Crystal record: Sr2PdHgO4 (P4/mmm)

This crystal was built from Ba2PdHgO4 (P4/mmm; itself made from HgBa2CuO4 by substitution) by replacing Ba by Sr.

How was it computed?
We optimised the atoms and lattice with plane-wave PBEsol in Quantum ESPRESSO, keeping the symmetry. For comparison we relaxed it with the machine-learned potential SevenNet-0.

Computing times, on virtual CPUs of a shared server
Method | k-points | One run
PBEsol (Quantum ESPRESSO) | 10×10×4 | 96 s on 6 CPUs
SevenNet-0 | n/a | under 1 s on 1 CPU
One run is the wall time to compute the 8-atom cell from scratch, at fixed geometry with those k-points, plus any analysis of its bands, orbitals and charges, which differs between methods.

A machine-learned potential finds that this structure, once disturbed, distorts and gains at least 88 meV per atom. The density of states is a broadened average over interpolated bands, and can be 20% or more from the value at the Fermi level itself. The orbitals' densities at the program's own Fermi level add up to more than the PBEsol density of states. Two such values in three are over 10% too low, and some by half.

What does the calculation predict?
Formation energy (eV/atom): PBEsol gives −1.555, SevenNet-0 gives −1.521
Volume per atom (Å³): PBEsol gives 17.76, SevenNet-0 gives 18.88
Density of states at E_F (states/eV per atom): PBEsol gives 0.22

It has no band gap in PBEsol, and the states at the Fermi level are mainly Pd d and O p.

What is known of its stability?
At 0 K, SevenNet-0 finds it unstable, with imaginary vibration at the zone centre (down to 95i cm⁻¹).

Where are the atoms?
The crystal is tetragonal, P4/mmm (No. 123), with a = 3.898 Å, c = 9.352 Å. Its sites are O 2g (0, 0, 0.213), 2e (0, 1/2, 1/2); Pd 1b (0, 0, 1/2); Sr 2h (1/2, 1/2, 0.313); Hg 1a (0, 0, 0).